Crystal record: Hf4CO (P2/m)

Hf4CO was derived from Zr4CO (P2/m) by replacing Zr by Hf.

Method
We optimised the atoms and lattice with plane-wave PBEsol in our DFT code, keeping the symmetry. For comparison we relaxed it with the hybrid HSE06 (our DFT code) and the machine-learned potential MACE-MPA-0.

Computing times, on virtual CPUs of a shared AMD EPYC server
Method | k-points | One run
PBEsol (our DFT code) | 7×11×6 | 57 s on 1 CPU
r2SCAN (our DFT code) | 7×11×6 | 55 s on 1 CPU
MS0 (VASP) | 7×11×6 | not given
HSEsol (our DFT code) | 6×9×5 | 65 s on 4 CPUs
HSE06 (our DFT code) | 6×9×5 | 1.8 min on 4 CPUs
MACE-MPA-0 | n/a | under 1 s on 1 CPU
One run is the wall time to compute the 6-atom cell from scratch, at fixed geometry with those k-points, plus any analysis of its bands, orbitals and charges, which differs between methods.

The formation energy's elemental references include diamond-cubic C. HSE06 tends to make a metal's bands too wide and its moments too large, so a GGA is often nearer to measurement. The density of states is a broadened average over interpolated bands, and can be 20% or more from the value at the Fermi level itself.

Structure
The crystal is monoclinic (P2/m). Its primitive cell in extended XYZ format, in Å:
6
Lattice="5.1759 0 0.0264 0 3.2271 0 -0.0183 0 5.5648" pbc="T T T"
C 0 0 0
O -0.009 1.614 2.782
Hf 1.3 0 3.759
Hf 3.857 0 1.833
Hf 1.296 1.614 0.909
Hf 3.862 1.614 4.682

Properties
Property | Method and value
Formation energy (eV/atom) | PBEsol gives −1.246, HSE06 gives −1.261, MACE-MPA-0 gives −1.294
Volume per atom (Å³) | PBEsol gives 15.49, HSE06 gives 15.88, MACE-MPA-0 gives 15.81
Bulk modulus (GPa) | PBEsol gives 171, HSE06 gives 173, MACE-MPA-0 gives 168
Density of states at E_F (states/eV per atom) | PBEsol gives 0.80, HSE06 gives 0.53
Shear modulus (GPa) | PBEsol gives 88, HSE06 gives 103, MACE-MPA-0 gives 79
Debye temperature from elasticity (K) | PBEsol gives 342, HSE06 gives 371, MACE-MPA-0 gives 327

It has no band gap in PBEsol, and the states at the Fermi level are mainly Hf d. It has none in HSEsol or HSE06 either.

Stability
At 0 K, PBEsol finds no imaginary vibration at the zone centre.